Pb4SnTe5 (C2/m)

The starting structure is that of PbTe (Fm-3m), with 1/5 of the Pb replaced by Sn in one ordered arrangement.

Method
PBEsol: plane-wave DFT (VASP), gave the structure
HSE06@PBE: hybrid DFT (GPAW), at the PBEsol geometry
MACE-MPA-0: machine-learned potential, relaxed for itself
mBJ: DFT with a model potential (VASP), at the PBEsol geometry

Computing times, on virtual CPUs of a shared server
Method | k-points | One run
PBEsol (VASP) | 6×6×6 | not given
mBJ (VASP) | 6×6×6 | not given
HSE06@PBE (GPAW) | 3×3×3 | 8.7 min on 4 CPUs
MACE-MPA-0 | n/a | under 1 s on 1 CPU
One run is the wall time to compute the 10-atom cell from scratch, at fixed geometry with those k-points, plus any analysis of its bands, orbitals and charges, which differs between methods.

Spin-orbit coupling is left out of the properties listed below, though the crystal holds Pb and Te.

Structure
{"space_group": "C2/m (No. 12)", "abc_angstrom": [15.045, 4.533, 11.11], "angles": [90, 119.52, 90], "sites": [["Sn", "2c", 0, 0, 0.5], ["Te", "2a", 0, 0, 0], ["Te", "4i", 0.5962, 0, 0.402], ["Te", "4i", 0.1981, 0, 0.7945], ["Pb", "4i", 0.398, 0, 0.0984], ["Pb", "4i", 0.1986, 0, 0.3022]]}

Sn has 6 Te at 3.16 Å.

Properties
Band gap (eV): PBEsol gives 0.44, HSE06@PBE gives 0.75, mBJ gives 0.85
Formation energy (eV/atom): PBEsol gives −0.357, MACE-MPA-0 gives −0.407
Volume per atom (Å³): PBEsol gives 32.97, MACE-MPA-0 gives 34.88
Bulk modulus (GPa): MACE-MPA-0 gives 38

In PBEsol the gap is direct; the valence edge is mainly Te p and Pb s; the conduction edge is mainly Pb p and Te s. The tight-binding model GFN1-xTB disagrees on the bulk modulus, giving 98 GPa.

Stability
At 0 K, MACE-MPA-0 finds no imaginary vibration in a supercell of 40 atoms.